Relaxed structures: In4Ga2P3Sb3

The amount of Cd in In4Ga2P3Sb3 was varied, by putting it in place of one In atom (site 2 of 4) in cells of 24 and 12 atoms. In each cell the atoms and the lattice relaxed.

In4Ga2P3Sb3 (Pmm2), relaxed in PBE (GPAW):
{"group": "Pmm2", "cell": {"a": 4.322, "b": 4.36, "c": 18.517}, "sites": [["Ga", "1a", 0, 0, 0.9987], ["Ga", "1d", 0.5, 0.5, 0.4804], ["In", "1a", 0, 0, 0.334], ["In", "1a", 0, 0, 0.6603], ["In", "1d", 0.5, 0.5, 0.1782], ["In", "1d", 0.5, 0.5, 0.8516], ["P", "1b", 0, 0.5, 0.4117], ["P", "1c", 0.5, 0, 0.2555], ["P", "1c", 0.5, 0, 0.9295], ["Sb", "1b", 0, 0.5, 0.0815], ["Sb", "1b", 0, 0.5, 0.7549], ["Sb", "1c", 0.5, 0, 0.5638]]}

In4Ga2P3Sb3 (Pmm2), relaxed in r2SCAN+D3(BJ) (VASP):
{"group": "Pmm2", "cell": {"a": 4.256, "b": 4.293, "c": 18.231}, "sites": [["Ga", "1a", 0, 0, 0.998], ["Ga", "1d", 0.5, 0.5, 0.4807], ["In", "1a", 0, 0, 0.3345], ["In", "1a", 0, 0, 0.66], ["In", "1d", 0.5, 0.5, 0.1778], ["In", "1d", 0.5, 0.5, 0.8515], ["P", "1b", 0, 0.5, 0.4127], ["P", "1c", 0.5, 0, 0.2556], ["P", "1c", 0.5, 0, 0.93], ["Sb", "1b", 0, 0.5, 0.0807], ["Sb", "1b", 0, 0.5, 0.7549], ["Sb", "1c", 0.5, 0, 0.5634]]}

In4Ga2P3Sb3 (Pmm2), relaxed in LDA (SIESTA):
{"group": "Pmm2", "cell": {"a": 4.239, "b": 4.284, "c": 18.148}, "sites": [["Ga", "1a", 0, 0, 0.9983], ["Ga", "1d", 0.5, 0.5, 0.4804], ["In", "1a", 0, 0, 0.3344], ["In", "1a", 0, 0, 0.6603], ["In", "1d", 0.5, 0.5, 0.1778], ["In", "1d", 0.5, 0.5, 0.8517], ["P", "1b", 0, 0.5, 0.4124], ["P", "1c", 0.5, 0, 0.2554], ["P", "1c", 0.5, 0, 0.9299], ["Sb", "1b", 0, 0.5, 0.081], ["Sb", "1b", 0, 0.5, 0.7549], ["Sb", "1c", 0.5, 0, 0.5635]]}

Cd substituting for In (site 2 of 4) in In4Ga2P3Sb3 (Pmm2), 12.5% Cd, spin-polarized, relaxed in PBEsol (VASP):
24
Lattice="-4.2601 -4.1893 0 4.2601 -4.1893 0 0 -4.1893 18.5801" pbc="T T T"
Ga 0 -8.379 0.02
Ga 0 -4.189 0.012
P 0 -6.28 1.278
P 0 -2.099 1.278
In -2.13 -6.284 2.724
In 2.13 -6.284 2.724
Sb -2.086 -4.189 4.551
Sb 2.086 -4.189 4.551
In 0 -8.379 6.292
Cd 0 -4.189 6.328
Sb 0 -6.262 8.129
Sb 0 -2.117 8.129
Ga -2.13 -6.284 9.681
Ga 2.13 -6.284 9.681
P -2.137 -8.379 10.939
P 2.137 -8.379 10.939
In 0 -8.379 12.373
In 0 -4.189 12.387
P 0 -10.469 13.847
P 0 -6.288 13.847
In -2.13 -6.284 15.268
In 2.13 -6.284 15.268
Sb -2.133 -8.379 17.069
Sb 2.133 -8.379 17.069

Cd substituting for In (site 2 of 4) in In4Ga2P3Sb3 (Pmm2), 12.5% Cd, spin-polarized, relaxed in LDA (SIESTA):
24
Lattice="-4.2426 -4.1733 0 4.2426 -4.1733 0 0 -4.1733 18.4703" pbc="T T T"
Ga 0 -8.347 0.019
Ga 0 -4.173 0.012
P 0 -6.256 1.278
P 0 -2.091 1.278
In -2.121 -6.26 2.719
In 2.121 -6.26 2.719
Sb -2.079 -4.173 4.529
Sb 2.079 -4.173 4.529
In 0 -8.347 6.254
Cd 0 -4.173 6.283
Sb 0 -6.234 8.071
Sb 0 -2.112 8.071
Ga -2.121 -6.26 9.612
Ga 2.121 -6.26 9.612
P -2.128 -8.347 10.87
P 2.128 -8.347 10.87
In 0 -8.347 12.298
In 0 -4.173 12.311
P 0 -10.43 13.766
P 0 -6.263 13.766
In -2.121 -6.26 15.185
In 2.121 -6.26 15.185
Sb -2.124 -8.347 16.968
Sb 2.124 -8.347 16.968

Cd substituting for In (site 2 of 4) in In4Ga2P3Sb3 (Pmm2), 25% Cd, relaxed in PBEsol (VASP):
12
Lattice="0 -4.0944 0 -4.2309 0 0 0 0 -18.9639" pbc="T T T"
Ga 0 0 -18.956
P 0 -2.047 -17.668
In -2.115 -2.047 -16.202
Sb -2.115 0 -14.309
Cd 0 0 -12.499
Sb 0 -2.047 -10.637
Ga -2.115 -2.047 -9.086
P -2.115 0 -7.787
In 0 0 -6.352
P 0 -2.047 -4.825
In -2.115 -2.047 -3.412
Sb -2.115 0 -1.532

Cd substituting for In (site 2 of 4) in In4Ga2P3Sb3 (Pmm2), 25% Cd, relaxed in PBE (GPAW):
12
Lattice="0 -4.1727 0 -4.291 0 0 0 0 -19.2116" pbc="T T T"
P 0 -2.086 -17.894
In -2.145 -2.086 -16.413
Sb -2.145 0 -14.506
Cd 0 0 -12.66
Sb 0 -2.086 -10.777
Ga -2.145 -2.086 -9.204
P -2.145 0 -7.871
In 0 0 -6.423
P 0 -2.086 -4.888
In -2.145 -2.086 -3.456
Sb -2.145 0 -1.567
Ga 0 0 -0.005

Cd substituting for In (site 2 of 4) in In4Ga2P3Sb3 (Pmm2), 25% Cd, relaxed in r2SCAN+D3(BJ) (VASP):
12
Lattice="0 -4.0972 0 -4.2297 0 0 0 0 -18.9739" pbc="T T T"
P 0 -2.049 -17.693
In -2.115 -2.049 -16.225
Sb -2.115 0 -14.333
Cd 0 0 -12.5
Sb 0 -2.049 -10.623
Ga -2.115 -2.049 -9.075
P -2.115 0 -7.779
In 0 0 -6.348
P 0 -2.049 -4.823
In -2.115 -2.049 -3.411
Sb -2.115 0 -1.54
Ga 0 0 -0.007

Cd substituting for In (site 2 of 4) in In4Ga2P3Sb3 (Pmm2), 25% Cd, relaxed in LDA (SIESTA):
12
Lattice="0 -4.08 0 -4.2116 0 0 0 0 -18.8496" pbc="T T T"
Ga 0 0 -18.841
P 0 -2.04 -17.552
In -2.106 -2.04 -16.091
Sb -2.106 0 -14.214
Cd 0 0 -12.427
Sb 0 -2.04 -10.585
Ga -2.106 -2.04 -9.044
P -2.106 0 -7.748
In 0 0 -6.317
P 0 -2.04 -4.796
In -2.106 -2.04 -3.384
Sb -2.106 0 -1.523
